Relaxed structures from a DFT study of S on O's site in In2O3 (Ia-3)

They can include metastable forms and reference structures, such as a clean host or a free molecule. Learned potentials proposed many of the starting structures, and made any amorphous part.

A periodic cell (In32O47S), relaxed in r2SCAN:
80
Lattice="0 0 -10.1568 0 10.1568 0 10.1568 0 0" pbc="T T T"
In 7.577 2.184 -10.129
In 2.538 2.89 -10.133
In 10.144 5.13 -10.121
In 7.6 7.281 -10.15
In 0.001 10.147 -10.148
O 3.673 1.341 -9.203
O 6.485 3.739 -9.178
O 1.436 6.427 -9.183
O 8.733 8.813 -9.203
O 9.178 1.425 -8.826
O 0.946 3.665 -8.818
O 6.047 6.487 -8.815
O 4.124 8.711 -8.848
O 6.403 0.951 -8.743
O 3.736 4.108 -8.726
O 8.802 6.06 -8.712
O 1.346 9.159 -8.744
In 5.098 2.545 -7.98
In 0.007 7.601 -7.976
In 2.916 10.125 -7.663
In 2.194 5.091 -7.628
In 7.283 5.06 -7.606
In 7.935 10.145 -7.647
In 0.006 2.522 -7.282
In 5.079 7.602 -7.285
O 1.38 0.946 -6.604
O 4.186 1.38 -6.471
O 8.832 4.091 -6.484
O 3.749 6.034 -6.511
O 9.141 8.668 -6.471
O 6.418 9.163 -6.514
O 6.062 3.635 -6.411
O 0.967 6.504 -6.414
O 8.715 1.306 -6.102
O 1.458 3.752 -6.1
O 6.508 6.405 -6.054
O 3.661 8.801 -6.065
In 2.702 2.247 -5.236
In 10.155 10.016 -5.232
In 7.652 2.865 -5.056
In 0.013 5.053 -5.059
In 5.104 5.082 -5.078
In 2.556 7.25 -5.086
In 7.602 7.94 -5.078
In 5.105 10.127 -5.081
O 6.53 1.329 -4.113
O 3.691 3.75 -4.131
O 8.742 6.432 -4.122
O 1.435 8.78 -4.137
S 0.848 1.608 -3.815
O 3.786 0.955 -3.688
O 9.126 3.738 -3.662
O 1.348 6.027 -3.651
O 4.116 6.498 -3.738
O 6.055 8.716 -3.735
O 8.814 9.166 -3.684
O 6.409 4.108 -3.646
In 5.087 2.532 -2.891
In 0.005 7.616 -2.892
In 7.3 0 -2.552
In 2.881 5.059 -2.547
In 7.926 5.13 -2.544
In 2.226 10.147 -2.532
In 5.075 7.614 -2.201
In 10.052 2.666 -1.957
O 8.782 0.981 -1.372
O 6.042 1.423 -1.351
O 1.335 4.17 -1.356
O 6.401 6.059 -1.417
O 0.976 8.734 -1.354
O 3.741 9.182 -1.437
O 4.097 3.646 -1.347
O 9.177 6.53 -1.335
O 3.648 6.413 -0.979
O 6.505 8.82 -0.982
O 1.415 1.349 -0.895
O 8.646 3.814 -0.871
In 5.068 5.078 -0.003
In 2.539 7.952 -0.02
In 5.079 10.155 -0.025

A periodic cell (In32O47S, charge +2), relaxed in r2SCAN:
80
Lattice="0 0 -10.1568 0 10.1568 0 10.1568 0 0" pbc="T T T"
In 5.067 5.088 -10.154
In 7.553 2.172 -10.137
In 2.606 2.896 -10.131
In 0.004 5.149 -10.127
In 7.59 7.277 -10.139
In 2.568 7.941 -10.125
In 5.093 10.139 -10.144
In 10.149 10.069 -10.119
O 3.669 1.338 -9.185
O 6.499 3.74 -9.202
O 1.427 6.436 -9.176
O 8.716 8.793 -9.175
O 9.196 1.423 -8.862
O 0.961 3.641 -8.872
O 6.036 6.502 -8.813
O 4.112 8.732 -8.807
O 6.407 0.96 -8.734
O 3.751 4.12 -8.726
O 8.81 6.05 -8.725
O 1.342 9.174 -8.71
In 5.091 2.544 -7.989
In 10.147 7.614 -7.967
In 2.231 5.132 -7.655
In 7.913 10.118 -7.65
In 7.263 5.083 -7.634
In 2.889 10.151 -7.626
In 10.154 2.541 -7.327
In 5.076 7.62 -7.271
O 1.367 0.987 -6.481
O 4.168 1.409 -6.452
O 8.801 4.098 -6.511
O 3.751 6.066 -6.491
O 6.395 9.179 -6.489
O 6.009 3.676 -6.443
O 1.002 6.579 -6.43
O 9.127 8.669 -6.438
O 1.443 3.806 -6.158
O 8.692 1.309 -6.143
O 6.521 6.414 -6.051
O 3.63 8.829 -6.039
In 2.689 2.34 -5.265
In 7.532 2.811 -5.203
In 0.013 5.158 -5.199
In 10.097 10.065 -5.206
In 5.119 5.121 -5.072
In 2.553 7.301 -5.069
In 7.58 7.94 -5.064
In 5.04 10.133 -5.068
O 6.443 1.327 -4.119
O 3.731 3.778 -4.126
O 8.733 6.333 -4.103
O 1.403 8.927 -4.088
O 9.395 3.387 -3.958
S 0.419 2.161 -3.94
O 3.56 1.032 -3.693
O 6.551 4.072 -3.687
O 1.33 6.067 -3.681
O 4.109 6.514 -3.731
O 6.023 8.734 -3.728
O 8.802 9.154 -3.674
In 5.078 2.547 -2.885
In 10.149 7.615 -2.878
In 2.873 5.087 -2.549
In 7.918 5.135 -2.504
In 2.274 10.062 -2.467
In 7.267 10.146 -2.544
In 5.085 7.605 -2.184
In 0.005 2.524 -1.646
O 6.028 1.411 -1.361
O 4.112 3.663 -1.362
O 1.352 4.151 -1.356
O 6.395 6.051 -1.414
O 3.781 9.158 -1.399
O 8.788 0.917 -1.346
O 9.171 6.517 -1.338
O 0.988 8.694 -1.329
O 8.661 3.787 -0.975
O 3.641 6.41 -0.971
O 6.514 8.814 -0.97
O 1.517 1.248 -0.93

A periodic cell (In32O47S, charge +4), relaxed in r2SCAN:
80
Lattice="0 0 -10.1568 0 10.1568 0 10.1568 0 0" pbc="T T T"
In 10.156 0.01 -10.108
In 7.606 2.212 -10.103
In 5.085 5.092 -10.142
In 2.583 7.932 -10.088
O 3.681 1.383 -9.296
O 6.514 3.757 -9.176
O 1.422 6.415 -9.172
O 8.736 8.784 -9.23
O 1.001 3.648 -8.838
O 8.799 5.97 -8.754
O 6.055 6.512 -8.804
O 4.128 8.751 -8.802
O 6.428 0.963 -8.72
O 9.176 1.388 -8.65
O 3.746 4.118 -8.726
O 1.291 9.232 -8.506
In 10.071 7.503 -8.076
In 5.126 2.595 -8.004
In 3.026 0.118 -7.756
In 7.912 10.057 -7.672
In 2.245 5.136 -7.645
In 7.276 5.066 -7.608
In 0.057 2.608 -7.28
In 5.074 7.602 -7.29
O 1.47 1.121 -6.533
O 4.224 1.428 -6.488
O 8.832 4.052 -6.459
O 3.777 6.07 -6.487
O 9.135 8.691 -6.499
O 6.353 9.187 -6.491
O 6.061 3.672 -6.401
O 0.981 6.738 -6.346
O 1.451 3.848 -6.062
O 6.541 6.426 -6.05
O 3.387 8.913 -6.017
In 0.925 9.318 -5.924
O 8.763 1.271 -5.652
In 2.747 2.362 -5.288
In 5.019 0 -5.056
In 5.154 5.11 -5.058
In 0 5.155 -5.079
In 7.588 7.98 -5.102
In 7.553 2.976 -5.001
In 2.683 7.141 -4.97
S 9.595 0.622 -4.434
O 6.391 1.393 -4.091
O 3.702 3.788 -4.126
O 8.794 6.586 -4.054
O 1.495 8.731 -3.96
O 8.766 9.568 -3.786
O 3.505 1.043 -3.729
O 9.238 3.705 -3.718
O 4.2 6.479 -3.685
O 6.077 8.77 -3.731
O 6.444 4.16 -3.598
O 1.393 5.994 -3.642
In 5.045 2.586 -2.857
In 0.136 7.526 -2.777
In 7.151 0.088 -2.468
In 2.905 5.066 -2.491
In 7.973 5.132 -2.507
In 2.288 10.059 -2.456
In 5.124 7.608 -2.162
In 10.035 2.581 -2.129
O 1.316 4.089 -1.439
O 6.43 6.058 -1.401
O 3.799 9.164 -1.389
O 8.774 0.962 -1.339
O 6.005 1.483 -1.31
O 4.1 3.678 -1.333
O 9.219 6.502 -1.309
O 1.375 1.344 -1.165
O 1.007 8.726 -1.234
O 6.526 8.831 -0.968
O 8.69 3.75 -0.939
O 3.657 6.424 -0.946
In 5.124 0 -0.002
In 2.536 2.903 -0.046
In 0.007 5.042 -0.002
In 7.596 7.255 -0.006

A periodic cell (In32O47S, charge +1, atomic moments summing to 0.8 μB), relaxed in r2SCAN:
80
Lattice="0 0 -10.1568 0 10.1568 0 10.1568 0 0" pbc="T T T"
In 7.563 2.171 -10.127
In 2.564 2.893 -10.133
In 10.155 5.139 -10.112
In 7.598 7.274 -10.145
In 10.15 10.121 -10.136
O 3.668 1.338 -9.203
O 6.492 3.734 -9.183
O 1.438 6.433 -9.179
O 8.727 8.801 -9.194
O 9.182 1.421 -8.835
O 0.957 3.654 -8.835
O 6.049 6.486 -8.813
O 4.12 8.714 -8.839
O 6.401 0.945 -8.742
O 3.745 4.111 -8.727
O 8.809 6.052 -8.71
O 1.343 9.166 -8.737
In 5.1 2.543 -7.987
In 0.004 7.602 -7.973
In 2.91 10.128 -7.657
In 2.214 5.111 -7.64
In 7.284 5.06 -7.612
In 7.923 10.126 -7.649
In 0.008 2.524 -7.297
In 5.081 7.604 -7.285
O 1.384 0.957 -6.563
O 4.193 1.378 -6.473
O 8.831 4.083 -6.478
O 3.755 6.045 -6.5
O 9.133 8.654 -6.46
O 6.41 9.16 -6.502
O 6.049 3.642 -6.418
O 0.984 6.532 -6.412
O 8.71 1.295 -6.115
O 1.465 3.774 -6.126
O 6.52 6.401 -6.054
O 3.649 8.809 -6.059
In 2.726 2.293 -5.276
In 10.134 10.019 -5.236
In 7.614 2.831 -5.109
In 0.031 5.078 -5.103
In 5.12 5.097 -5.075
In 2.56 7.274 -5.076
In 7.596 7.927 -5.07
In 5.078 10.118 -5.077
O 6.484 1.322 -4.114
O 3.719 3.76 -4.129
O 8.74 6.374 -4.106
O 1.43 8.858 -4.11
S 0.721 1.803 -3.887
O 3.679 0.987 -3.7
O 9.215 3.61 -3.712
O 6.477 4.088 -3.659
O 1.347 6.053 -3.658
O 4.118 6.501 -3.736
O 6.044 8.719 -3.734
O 8.812 9.152 -3.683
In 5.085 2.537 -2.886
In 0 7.614 -2.882
In 2.883 5.072 -2.546
In 7.937 5.113 -2.52
In 2.226 10.138 -2.503
In 7.287 10.147 -2.55
In 5.08 7.609 -2.194
In 10.082 2.624 -1.833
O 8.783 0.96 -1.366
O 6.036 1.415 -1.357
O 4.103 3.653 -1.354
O 1.343 4.167 -1.353
O 6.406 6.05 -1.42
O 3.747 9.18 -1.434
O 9.181 6.518 -1.334
O 0.974 8.73 -1.348
O 3.651 6.414 -0.976
O 6.507 8.813 -0.978
O 1.441 1.321 -0.927
O 8.645 3.809 -0.886
In 5.073 5.08 0
In 2.547 7.951 -0.009
In 5.08 10.146 -0.016

A periodic cell (In32O47S, charge +3, atomic moments summing to 0.8 μB), relaxed in r2SCAN:
80
Lattice="0 0 -10.1568 0 10.1568 0 10.1568 0 0" pbc="T T T"
In 7.543 2.186 -10.143
In 2.594 2.902 -10.143
In 5.05 5.102 -10.143
In 10.149 5.166 -10.126
In 7.576 7.289 -10.121
In 2.561 7.955 -10.124
In 5.088 10.146 -10.143
In 10.141 10.09 -10.141
O 3.643 1.338 -9.194
O 6.497 3.754 -9.201
O 1.418 6.451 -9.178
O 8.723 8.805 -9.184
O 9.19 1.433 -8.872
O 0.953 3.654 -8.871
O 6.029 6.506 -8.802
O 4.106 8.737 -8.804
O 6.404 0.969 -8.739
O 3.737 4.118 -8.727
O 8.802 6.045 -8.708
O 1.33 9.214 -8.7
In 5.089 2.551 -8.012
In 10.144 7.62 -7.977
In 2.228 5.144 -7.659
In 7.904 10.117 -7.656
In 7.257 5.085 -7.624
In 2.893 10.148 -7.625
In 10.142 2.548 -7.332
In 5.07 7.621 -7.267
O 4.181 1.396 -6.478
O 8.794 4.092 -6.453
O 3.749 6.06 -6.486
O 9.107 8.647 -6.451
O 6.391 9.179 -6.488
O 1.366 1.002 -6.426
O 5.999 3.672 -6.447
O 1.006 6.584 -6.435
O 8.711 1.3 -6.134
O 1.433 3.797 -6.142
O 6.523 6.412 -6.048
O 3.621 8.832 -6.04
In 2.771 2.377 -5.293
In 7.5 2.782 -5.214
In 0.017 5.186 -5.196
In 10.084 10 -5.215
In 5.131 5.133 -5.064
In 2.56 7.296 -5.067
In 7.569 7.934 -5.059
In 5.037 10.12 -5.065
O 6.432 1.319 -4.116
O 3.752 3.793 -4.117
O 8.734 6.326 -4.092
O 1.401 8.911 -4.089
S 0.489 2.108 -4.022
O 9.483 3.264 -3.972
O 3.562 1.043 -3.71
O 6.579 4.06 -3.689
O 1.327 6.062 -3.679
O 4.112 6.521 -3.726
O 6.021 8.729 -3.724
O 8.798 9.143 -3.669
In 5.082 2.55 -2.872
In 10.15 7.612 -2.862
In 2.88 5.101 -2.545
In 7.875 5.181 -2.489
In 2.284 10.056 -2.486
In 7.258 10.141 -2.545
In 5.071 7.619 -2.175
In 10.132 2.57 -1.668
O 8.799 0.955 -1.393
O 6.031 1.415 -1.357
O 4.103 3.672 -1.359
O 1.33 4.158 -1.378
O 6.369 6.072 -1.397
O 3.777 9.171 -1.396
O 9.155 6.535 -1.324
O 0.988 8.71 -1.324
O 1.493 1.284 -1
O 8.637 3.813 -0.989
O 3.625 6.419 -0.965
O 6.512 8.825 -0.964

A periodic cell (In32O47S, charge +6), relaxed in r2SCAN:
80
Lattice="0 0 -10.1568 0 10.1568 0 10.1568 0 0" pbc="T T T"
In 0.004 5.068 -10.091
In 5.089 5.117 -10.128
In 2.612 7.923 -10.092
In 7.565 2.304 -10.025
In 0.16 10.152 -9.984
O 3.672 1.383 -9.303
O 8.775 8.803 -9.307
O 6.486 3.802 -9.132
O 1.427 6.438 -9.149
O 1.002 3.643 -8.829
O 6.073 6.538 -8.815
O 4.129 8.77 -8.815
O 6.409 1 -8.718
O 9.164 1.369 -8.739
O 3.748 4.139 -8.716
O 8.787 5.978 -8.722
O 1.312 9.22 -8.441
In 10.057 7.5 -8.065
In 5.094 2.623 -7.958
In 7.849 9.985 -7.77
In 3.032 0.127 -7.745
In 2.252 5.149 -7.631
In 7.273 5.061 -7.573
In 0.086 2.592 -7.291
In 5.053 7.586 -7.308
O 4.149 1.451 -6.486
O 8.817 3.928 -6.462
O 3.771 6.071 -6.476
O 9.121 8.775 -6.514
O 6.335 9.175 -6.522
O 1.38 1.086 -6.448
O 6.07 3.646 -6.369
O 0.956 6.778 -6.331
O 1.45 3.858 -6.074
O 6.527 6.403 -6.062
O 3.361 8.903 -6.036
In 0.936 9.26 -5.956
In 2.694 2.365 -5.242
O 8.915 1.142 -5.127
In 5.153 5.089 -5.056
In 10.155 5.169 -5.108
In 7.576 7.948 -5.144
In 4.948 10.14 -5.106
In 7.562 2.935 -4.965
In 2.685 7.134 -4.955
O 6.295 1.369 -4.151
O 3.696 3.786 -4.11
O 8.775 6.557 -4.085
O 1.455 8.739 -3.993
S 9.506 0.532 -3.88
O 6.011 8.723 -3.801
O 3.473 1.05 -3.702
O 9.288 3.762 -3.732
O 4.215 6.469 -3.689
O 8.831 9.301 -3.669
O 6.457 4.124 -3.59
O 1.401 5.984 -3.635
In 5.044 2.589 -2.853
In 0.127 7.491 -2.78
In 6.956 0.016 -2.584
O 8.863 1.201 -2.623
In 2.964 5.091 -2.5
In 7.96 5.137 -2.531
In 2.249 10.066 -2.467
In 5.114 7.596 -2.164
In 0.073 2.858 -2.134
O 6.436 6.056 -1.41
O 3.8 9.194 -1.409
O 6.166 1.493 -1.303
O 4.135 3.661 -1.315
O 1.415 4.214 -1.343
O 9.223 6.451 -1.306
O 1.004 8.747 -1.223
O 1.25 1.377 -1.137
O 6.539 8.851 -0.99
O 8.734 3.67 -0.911
O 3.68 6.434 -0.945
In 5.119 0.019 -0.01
In 2.57 2.934 -0.005
In 7.601 7.245 -0.028

A periodic cell (In32O47S, charge +5, atomic moments summing to 0.8 μB), relaxed in r2SCAN:
80
Lattice="0 0 -10.1568 0 10.1568 0 10.1568 0 0" pbc="T T T"
In 0.002 0.012 -10.115
In 7.6 2.215 -10.104
In 0.012 5.054 -10.147
In 5.089 5.095 -10.143
In 2.589 7.931 -10.091
O 3.674 1.39 -9.292
O 6.511 3.754 -9.174
O 1.42 6.425 -9.166
O 8.741 8.777 -9.246
O 1.008 3.649 -8.843
O 8.79 5.959 -8.751
O 6.056 6.513 -8.807
O 4.115 8.76 -8.801
O 6.418 0.963 -8.726
O 3.75 4.125 -8.727
O 9.171 1.375 -8.646
O 1.285 9.237 -8.471
In 10.047 7.488 -8.089
In 5.12 2.598 -8.003
In 3.029 0.136 -7.754
In 7.884 10.025 -7.712
In 2.254 5.141 -7.649
In 7.269 5.053 -7.612
In 0.073 2.608 -7.299
In 5.062 7.595 -7.302
O 4.204 1.433 -6.484
O 3.771 6.072 -6.482
O 9.135 8.722 -6.485
O 6.347 9.176 -6.495
O 1.416 1.088 -6.448
O 6.052 3.666 -6.398
O 8.829 4.02 -6.447
O 0.979 6.765 -6.345
O 1.453 3.848 -6.072
O 6.536 6.409 -6.06
O 3.388 8.903 -6.014
In 0.99 9.208 -6.034
O 8.777 1.222 -5.612
In 2.735 2.358 -5.267
In 5.027 0.005 -5.061
In 0.009 5.144 -5.078
In 5.143 5.109 -5.062
In 7.576 7.947 -5.121
In 7.533 3.006 -4.996
In 2.695 7.142 -4.956
S 9.552 0.624 -4.433
O 6.416 1.4 -4.098
O 3.7 3.791 -4.121
O 8.804 6.581 -4.057
O 1.417 8.786 -3.998
O 8.797 9.602 -3.814
O 3.528 1.04 -3.724
O 9.26 3.648 -3.719
O 4.212 6.49 -3.683
O 6.113 8.78 -3.729
O 6.444 4.174 -3.594
O 1.405 6.003 -3.645
In 5.045 2.592 -2.856
In 0.155 7.507 -2.766
In 2.923 5.074 -2.487
In 7.972 5.133 -2.501
In 2.289 10.066 -2.468
In 7.121 0.094 -2.448
In 5.131 7.612 -2.158
In 10.06 2.627 -2.068
O 8.784 0.964 -1.384
O 1.33 4.117 -1.425
O 6.432 6.061 -1.404
O 3.797 9.166 -1.401
O 6 1.493 -1.304
O 4.108 3.682 -1.332
O 9.221 6.5 -1.308
O 1.379 1.351 -1.165
O 1.016 8.731 -1.237
O 6.522 8.837 -0.957
O 8.688 3.762 -0.921
O 3.662 6.428 -0.946
In 5.106 0.005 -0.003
In 2.551 2.915 -0.045
In 7.589 7.248 -0.011

A periodic cell (In32O47S, charge +6), relaxed in r2SCAN:
80
Lattice="0 0 -10.1568 0 10.1568 0 10.1568 0 0" pbc="T T T"
In 5.139 0.019 -10.15
In 2.567 2.934 -10.149
In 0.008 5.061 -10.083
In 5.093 5.122 -10.116
In 2.617 7.924 -10.07
In 7.577 2.307 -9.998
In 0.16 10.149 -9.961
O 3.679 1.386 -9.298
O 8.773 8.814 -9.282
O 6.49 3.808 -9.122
O 1.428 6.434 -9.135
O 1.003 3.641 -8.816
O 6.075 6.547 -8.804
O 4.139 8.777 -8.796
O 6.417 1.004 -8.694
O 9.17 1.374 -8.718
O 3.75 4.142 -8.703
O 8.79 5.982 -8.72
O 1.327 9.216 -8.438
In 10.058 7.499 -8.055
In 5.097 2.628 -7.948
In 3.035 0.136 -7.738
In 7.866 10.007 -7.72
In 2.255 5.149 -7.616
In 7.275 5.073 -7.568
In 0.079 2.598 -7.269
In 5.058 7.591 -7.293
O 4.148 1.455 -6.475
O 8.818 3.959 -6.457
O 3.774 6.078 -6.464
O 9.143 8.764 -6.502
O 6.337 9.179 -6.501
O 1.377 1.083 -6.439
O 6.066 3.658 -6.361
O 0.968 6.785 -6.317
O 1.449 3.859 -6.06
O 6.528 6.405 -6.05
O 3.351 8.908 -6.018
In 0.964 9.246 -5.942
O 8.787 1.144 -5.284
In 2.691 2.365 -5.229
In 10.155 5.185 -5.101
In 7.57 7.946 -5.13
In 4.943 10.147 -5.088
In 7.549 2.966 -4.956
In 5.148 5.093 -5.046
In 2.694 7.133 -4.934
S 9.449 0.541 -4.05
O 6.276 1.385 -4.13
O 3.695 3.787 -4.1
O 8.78 6.573 -4.063
O 1.45 8.743 -3.962
O 5.997 8.732 -3.784
O 3.458 1.053 -3.685
O 9.288 3.787 -3.735
O 4.218 6.469 -3.671
O 8.774 9.333 -3.747
O 6.452 4.14 -3.572
O 1.408 5.985 -3.622
O 8.889 1.247 -2.783
In 5.044 2.594 -2.835
In 0.138 7.487 -2.763
In 6.968 0.032 -2.582
In 2.967 5.089 -2.485
In 7.963 5.147 -2.517
In 2.25 10.063 -2.441
In 0.072 2.853 -2.146
In 5.117 7.604 -2.149
O 6.44 6.066 -1.394
O 3.807 9.199 -1.385
O 6.195 1.498 -1.288
O 4.137 3.66 -1.299
O 1.413 4.202 -1.34
O 9.23 6.45 -1.292
O 1.005 8.742 -1.203
O 1.228 1.371 -1.132
O 6.558 8.861 -0.989
O 8.74 3.656 -0.911
O 3.681 6.436 -0.931
In 7.607 7.256 -0.015

A periodic cell (In64O95S), relaxed in r2SCAN:
160
Lattice="-10.1568 -10.1568 0 -10.1568 0 -10.1568 0 -10.1568 -10.1568" pbc="T T T"
O -11.573 -11.489 -19.362
O -14.271 -13.805 -18.968
O -16.583 -16.203 -18.889
In -13.043 -15.232 -17.769
In -12.378 -10.161 -17.807
In -15.244 -12.69 -17.431
In -10.142 -7.635 -17.447
O -8.779 -9.208 -16.755
O -16.572 -14.261 -16.662
O -13.902 -11.128 -16.661
O -16.128 -18.931 -16.624
O -14.272 -16.659 -16.573
O -11.179 -11.651 -16.624
O -18.851 -16.557 -16.26
O -11.598 -8.848 -16.259
O -13.813 -13.893 -16.207
In -17.602 -18.051 -15.395
In -10.165 -10.298 -15.389
In -12.69 -17.429 -15.235
In -15.214 -15.214 -15.227
In -17.77 -13.04 -15.235
In -12.725 -12.368 -15.217
In -10.138 -5.1 -15.211
O -13.784 -18.978 -14.268
O -16.61 -16.556 -14.279
O -11.58 -13.9 -14.267
O -8.721 -11.526 -14.288
O -13.796 -8.815 -14.258
S -9.304 -8.544 -13.96
O -11.115 -16.661 -13.899
O -16.201 -13.805 -13.889
O -14.273 -11.573 -13.888
O -13.878 -16.203 -13.807
O -18.96 -14.274 -13.8
O -8.812 -14.273 -13.809
O -11.503 -11.15 -13.836
O -6.366 -9.2 -13.834
O -11.185 -6.417 -13.815
In -15.217 -17.779 -13.042
In -10.149 -12.693 -13.042
In -17.425 -15.245 -12.692
In -12.339 -15.236 -12.696
In -13.015 -10.153 -12.699
In -7.923 -10.165 -12.672
In -2.87 -10.157 -12.695
In -12.388 -5.022 -12.699
In -10.149 -17.774 -12.36
In -5.081 -12.692 -12.352
In -15.225 -12.7 -12.35
In -10.261 -7.483 -12.094
O -11.488 -19.34 -11.591
O -8.813 -16.205 -11.588
O -13.884 -14.271 -11.579
O -16.568 -11.132 -11.591
O -6.412 -11.124 -11.574
O -11.117 -13.805 -11.497
O -19.332 -11.583 -11.505
O -9.177 -11.572 -11.497
O -11.531 -9.175 -11.513
O -14.272 -8.735 -11.497
O -4.101 -8.729 -11.498
O -6.053 -6.511 -11.502
O -8.815 -5.98 -11.502
O -11.135 -3.628 -11.488
O -11.576 -16.575 -11.132
O -16.647 -13.904 -11.126
O -6.514 -13.887 -11.126
O -13.793 -11.5 -11.131
O -3.659 -11.486 -11.123
O -8.74 -8.8 -11.032
O -11.664 -6.339 -11.014
In -7.619 -17.433 -10.161
In -15.223 -15.243 -10.156
In -10.153 -15.237 -10.163
In -5.093 -15.223 -10.151
In -12.688 -13.044 -10.152
In -17.761 -12.36 -10.174
In -15.227 -10.166 -10.171
In -5.076 -10.145 -10.155
In -2.53 -7.957 -10.165
In -7.62 -12.352 -10.146
In -10.152 -10.161 -10.13
In -12.736 -7.974 -10.115
In -7.608 -7.262 -10.121
In -10.16 -5.018 -10.109
In -12.708 -2.865 -10.149
O -8.736 -13.89 -9.189
O -11.578 -11.503 -9.177
O -16.646 -8.818 -9.208
O -6.485 -8.809 -9.171
O -13.829 -6.41 -9.177
O -3.64 -6.421 -9.182
O -8.706 -3.729 -9.172
O -9.191 -16.661 -8.835
O -14.251 -13.822 -8.812
O -16.182 -11.602 -8.833
O -6.046 -11.576 -8.819
O -11.132 -8.725 -8.796
O -0.965 -8.735 -8.839
O -9.196 -6.483 -8.793
O -8.806 -0.985 -8.757
O -11.489 -14.275 -8.726
O -8.811 -11.135 -8.715
O -13.901 -9.204 -8.721
O -3.74 -9.182 -8.744
O -6.405 -6.043 -8.72
O -11.508 -4.084 -8.712
In -15.224 -7.608 -7.986
In -10.139 -2.543 -7.983
In -10.156 -12.702 -7.948
In -5.061 -7.615 -7.946
In -17.4 -10.188 -7.657
In -7.965 -15.215 -7.633
In -12.344 -10.157 -7.607
In -7.269 -10.151 -7.614
In -7.95 -5.082 -7.601
In -2.861 -5.092 -7.604
In -10.155 -7.614 -7.264
In -5.062 -2.555 -7.276
O -13.879 -11.142 -6.505
O -8.809 -9.183 -6.502
O -1.313 -6.068 -6.48
O -11.5 -6.042 -6.503
O -6.404 -4.121 -6.498
O -9.191 -13.809 -6.405
O -11.112 -11.575 -6.417
O -6.041 -8.727 -6.413
O -4.08 -6.515 -6.406
O -9.18 -3.647 -6.421
O -6.484 -1.354 -6.06
O -6.503 -11.492 -6.044
O -11.575 -8.814 -6.04
O -8.729 -6.418 -6.037
O -3.638 -3.747 -6.043
In -12.676 -12.353 -5.083
In -10.148 -10.153 -5.075
In -5.073 -10.15 -5.076
In -7.613 -7.959 -5.074
In -2.503 -7.288 -5.051
In -10.153 -5.074 -5.079
In -5.066 -5.09 -5.076
In -7.598 -2.897 -5.079
In -5.048 -0.03 -5.071
O -8.723 -11.499 -4.112
O -6.503 -6.42 -4.109
O -1.405 -3.712 -4.114
O -11.486 -11.117 -3.653
O -6.411 -9.184 -3.651
O -9.179 -8.732 -3.739
O -6.036 -3.659 -3.734
O -4.087 -1.442 -3.73
O -3.755 -6.045 -3.643
In -10.15 -12.691 -2.883
In -5.076 -7.614 -2.878
In -7.951 -10.159 -2.546
In -7.272 -5.082 -2.541
O -3.754 -4.09 -1.411
O -6.045 -6.498 -1.337
O -8.722 -8.818 -0.979
In -10.146 -10.154 -0.013
